Relaxed structures: Y2AgO2

In Y2AgO2, a fraction x of the Y atoms was replaced by Lu. Every composition used one cell of 10 atoms with 4 of these sites, and the atoms and the lattice relaxed.

Y2AgO2 (Fmmm), relaxed in r2SCAN:
{"group": "Fmmm", "cell": {"a": 5.524, "b": 5.525, "c": 11.929}, "sites": [["Ag", "4a", 0, 0, 0], ["O", "8f", 0.25, 0.25, 0.25], ["Y", "8i", 0, 0, 0.3405]]}

Y2AgO2 (Fmmm), relaxed in PBEsol:
{"group": "Fmmm", "cell": {"a": 5.475, "b": 5.477, "c": 11.805}, "sites": [["Ag", "4a", 0, 0, 0], ["O", "8f", 0.25, 0.25, 0.25], ["Y", "8i", 0, 0, 0.3411]]}

Y2AgO2 (Fmmm), relaxed in HSE06:
{"group": "Fmmm", "cell": {"a": 5.525, "b": 5.526, "c": 12.005}, "sites": [["Ag", "4a", 0, 0, 0], ["O", "8f", 0.25, 0.25, 0.25], ["Y", "8i", 0, 0, 0.3391]]}

Y2AgO2 (started in Fmmm), relaxed in HISS:
{"group": "I4/mmm", "cell": {"a": 3.906, "c": 12.021}, "sites": [["Ag", "2a", 0, 0, 0], ["O", "4d", 0, 0.5, 0.25], ["Y", "4e", 0, 0, 0.3389]]}

Y3LuAg2O4 (Amm2), relaxed in PBEsol:
{"group": "Amm2", "cell": {"a": 5.447, "b": 5.449, "c": 11.727}, "sites": [["Ag", "2a", 0, 0, 0.9985], ["Ag", "2b", 0.5, 0, 0.4983], ["Lu", "2b", 0.5, 0, 0.8393], ["O", "8f", 0.2518, 0.2486, 0.7512], ["Y", "2a", 0, 0, 0.3425], ["Y", "2a", 0, 0, 0.6591], ["Y", "2b", 0.5, 0, 0.1576]]}

YLuAgO2 (started in I4mm), relaxed in PBEsol:
{"group": "Fmm2", "cell": {"a": 5.419, "b": 5.42, "c": 11.645}, "sites": [["Ag", "4a", 0, 0, 0.9965], ["Lu", "4a", 0, 0, 0.3409], ["O", "8b", 0.25, 0.25, 0.2524], ["Y", "4a", 0, 0, 0.6578]]}

YLuAgO2 (I4mm), relaxed in HSE06:
{"group": "I4mm", "cell": {"a": 3.874, "c": 11.864}, "sites": [["Ag", "2a", 0, 0, 0.9973], ["Lu", "2a", 0, 0, 0.3391], ["O", "4b", 0, 0.5, 0.2519], ["Y", "2a", 0, 0, 0.6599]]}

YLuAgO2 (I4mm), relaxed in HISS:
{"group": "I4mm", "cell": {"a": 3.87, "c": 11.874}, "sites": [["Ag", "2a", 0, 0, 0.9973], ["Lu", "2a", 0, 0, 0.3388], ["O", "4b", 0, 0.5, 0.252], ["Y", "2a", 0, 0, 0.6601]]}

YLu3Ag2O4 (Amm2), relaxed in PBEsol:
{"group": "Amm2", "cell": {"a": 5.393, "b": 5.393, "c": 11.562}, "sites": [["Ag", "2a", 0, 0, 0.9982], ["Ag", "2b", 0.5, 0, 0.4981], ["Lu", "2a", 0, 0, 0.3423], ["Lu", "2a", 0, 0, 0.6595], ["Lu", "2b", 0.5, 0, 0.8408], ["O", "8f", 0.2482, 0.2487, 0.7512], ["Y", "2b", 0.5, 0, 0.1563]]}

Lu2AgO2 (I4/mmm), relaxed in r2SCAN:
{"group": "I4/mmm", "cell": {"a": 3.82, "c": 11.564}, "sites": [["Ag", "2a", 0, 0, 0], ["Lu", "4e", 0, 0, 0.3415], ["O", "4d", 0, 0.5, 0.25]]}

Lu2AgO2 (I4/mmm), relaxed in PBEsol:
{"group": "I4/mmm", "cell": {"a": 3.794, "c": 11.475}, "sites": [["Ag", "2a", 0, 0, 0], ["Lu", "4e", 0, 0, 0.3422], ["O", "4d", 0, 0.5, 0.25]]}

Lu2AgO2 (started in I4/mmm), relaxed in HSE06:
{"group": "Fmmm", "cell": {"a": 5.432, "b": 5.433, "c": 11.711}, "sites": [["Ag", "4a", 0, 0, 0], ["Lu", "8i", 0, 0, 0.3401], ["O", "8f", 0.25, 0.25, 0.25]]}
